Relaxed structures: CaAu6Ge2

In CaAu6Ge2, one Au atom in 24 (12-fold site) was replaced by Zn, Ga or Pd. All runs used one cell of 36 atoms, in which the atoms and the lattice relaxed.

CaAu6Ge2 (P4/mmm), relaxed in r2SCAN:
{"group": "P4/mmm", "cell": {"a": 4.482, "c": 8.603}, "sites": [["Au", "1b", 0, 0, 0.5], ["Au", "1d", 0.5, 0.5, 0.5], ["Au", "4i", 0, 0.5, 0.2844], ["Ca", "1a", 0, 0, 0], ["Ge", "2h", 0.5, 0.5, 0.1424]]}

CaAu6Ge2 (P4/mmm), relaxed in HSE06:
{"group": "P4/mmm", "cell": {"a": 4.508, "c": 8.535}, "sites": [["Au", "1b", 0, 0, 0.5], ["Au", "1d", 0.5, 0.5, 0.5], ["Au", "4i", 0, 0.5, 0.2852], ["Ca", "1a", 0, 0, 0], ["Ge", "2h", 0.5, 0.5, 0.1439]]}

Zn substituting for Au (12-fold site) in CaAu6Ge2 (P4/mmm), 1 in 24, relaxed in r2SCAN:
{"group": "I4/mmm", "cell": {"a": 8.92, "c": 17.282}, "sites": [["Au", "2b", 0, 0, 0.5], ["Au", "4c", 0, 0.5, 0], ["Au", "8h", 0.2447, 0.2447, 0.5], ["Au", "16n", 0, 0.2372, 0.104], ["Au", "16n", 0, 0.2549, 0.3905], ["Ca", "4d", 0, 0.5, 0.25], ["Ca", "4e", 0, 0, 0.2525], ["Ge", "16m", 0.2495, 0.2495, 0.179], ["Zn", "2a", 0, 0, 0]]}

Zn substituting for Au (12-fold site) in CaAu6Ge2 (P4/mmm), 1 in 24, relaxed in PBEsol:
{"group": "I4/mmm", "cell": {"a": 8.796, "c": 17.316}, "sites": [["Au", "2b", 0, 0, 0.5], ["Au", "4c", 0, 0.5, 0], ["Au", "8h", 0.2468, 0.2468, 0.5], ["Au", "16n", 0, 0.2398, 0.1038], ["Au", "16n", 0, 0.2535, 0.3924], ["Ca", "4d", 0, 0.5, 0.25], ["Ca", "4e", 0, 0, 0.2521], ["Ge", "16m", 0.2496, 0.2496, 0.1794], ["Zn", "2a", 0, 0, 0]]}

Zn substituting for Au (12-fold site) in CaAu6Ge2 (P4/mmm), 1 in 24, relaxed in HSE06:
{"group": "I4/mmm", "cell": {"a": 8.989, "c": 17.099}, "sites": [["Au", "2b", 0, 0, 0.5], ["Au", "4c", 0, 0.5, 0], ["Au", "8h", 0.2466, 0.2466, 0.5], ["Au", "16n", 0, 0.2393, 0.1045], ["Au", "16n", 0, 0.2532, 0.3914], ["Ca", "4d", 0, 0.5, 0.25], ["Ca", "4e", 0, 0, 0.2521], ["Ge", "16m", 0.2499, 0.2499, 0.1781], ["Zn", "2a", 0, 0, 0]]}

Ga substituting for Au (12-fold site) in CaAu6Ge2 (P4/mmm), 1 in 24, relaxed in r2SCAN:
{"group": "I4/mmm", "cell": {"a": 8.9, "c": 17.417}, "sites": [["Au", "2b", 0, 0, 0.5], ["Au", "4c", 0, 0.5, 0], ["Au", "8h", 0.2391, 0.2391, 0.5], ["Au", "16n", 0, 0.2382, 0.1033], ["Au", "16n", 0, 0.2564, 0.3891], ["Ca", "4d", 0, 0.5, 0.25], ["Ca", "4e", 0, 0, 0.2525], ["Ga", "2a", 0, 0, 0], ["Ge", "16m", 0.249, 0.249, 0.1794]]}

Ga substituting for Au (12-fold site) in CaAu6Ge2 (P4/mmm), 1 in 24, relaxed in PBEsol:
{"group": "I4/mmm", "cell": {"a": 8.78, "c": 17.439}, "sites": [["Au", "2b", 0, 0, 0.5], ["Au", "4c", 0, 0.5, 0], ["Au", "8h", 0.2444, 0.2444, 0.5], ["Au", "16n", 0, 0.2421, 0.1042], ["Au", "16n", 0, 0.2532, 0.3918], ["Ca", "4d", 0, 0.5, 0.25], ["Ca", "4e", 0, 0, 0.252], ["Ga", "2a", 0, 0, 0], ["Ge", "16m", 0.2496, 0.2496, 0.1798]]}

Ga substituting for Au (12-fold site) in CaAu6Ge2 (P4/mmm), 1 in 24, relaxed in HSE06:
{"group": "I4/mmm", "cell": {"a": 8.913, "c": 17.421}, "sites": [["Au", "2b", 0, 0, 0.5], ["Au", "4c", 0, 0.5, 0], ["Au", "8h", 0.2433, 0.2433, 0.5], ["Au", "16n", 0, 0.2398, 0.1046], ["Au", "16n", 0, 0.2538, 0.3907], ["Ca", "4d", 0, 0.5, 0.25], ["Ca", "4e", 0, 0, 0.2521], ["Ga", "2a", 0, 0, 0], ["Ge", "16m", 0.2497, 0.2497, 0.1793]]}

Pd substituting for Au (12-fold site) in CaAu6Ge2 (P4/mmm), 1 in 24, relaxed in r2SCAN:
{"group": "I4/mmm", "cell": {"a": 8.899, "c": 17.341}, "sites": [["Au", "2b", 0, 0, 0.5], ["Au", "4c", 0, 0.5, 0], ["Au", "8h", 0.2498, 0.2498, 0], ["Au", "16n", 0, 0.2449, 0.1067], ["Au", "16n", 0, 0.2505, 0.3914], ["Ca", "4d", 0, 0.5, 0.25], ["Ca", "4e", 0, 0, 0.2498], ["Ge", "16m", 0.2495, 0.2495, 0.1796], ["Pd", "2a", 0, 0, 0]]}

Pd substituting for Au (12-fold site) in CaAu6Ge2 (P4/mmm), 1 in 24, relaxed in PBEsol:
{"group": "I4/mmm", "cell": {"a": 8.785, "c": 17.34}, "sites": [["Au", "2b", 0, 0, 0.5], ["Au", "4c", 0, 0.5, 0], ["Au", "8h", 0.2497, 0.2497, 0], ["Au", "16n", 0, 0.2456, 0.1058], ["Au", "16n", 0, 0.2506, 0.3926], ["Ca", "4d", 0, 0.5, 0.25], ["Ca", "4e", 0, 0, 0.2498], ["Ge", "16m", 0.2495, 0.2495, 0.1798], ["Pd", "2a", 0, 0, 0]]}

Pd substituting for Au (12-fold site) in CaAu6Ge2 (P4/mmm), 1 in 24, relaxed in HSE06:
{"group": "I4/mmm", "cell": {"a": 8.986, "c": 17.098}, "sites": [["Au", "2b", 0, 0, 0.5], ["Au", "4c", 0, 0.5, 0], ["Au", "8h", 0.2498, 0.2498, 0.5], ["Au", "16n", 0, 0.2455, 0.1059], ["Au", "16n", 0, 0.2504, 0.3922], ["Ca", "4d", 0, 0.5, 0.25], ["Ca", "4e", 0, 0, 0.2496], ["Ge", "16m", 0.2495, 0.2495, 0.1782], ["Pd", "2a", 0, 0, 0]]}
